Relaxed structures: SnO2

In SnO2, every Sn atom was replaced by Zr, Nb or Hf. Each began in the structure of SnO2, and the atoms and the lattice relaxed within its symmetry.

ZrO2 (P42/mnm), held on the lattice of SnO2, relaxed in PBEsol (Quantum ESPRESSO):
{"group": "P4_2/mnm", "cell": {"a": 4.77, "c": 3.213}, "sites": [["O", "4g", 0.1948, 0.8052, 0], ["Zr", "2b", 0, 0, 0.5]]}
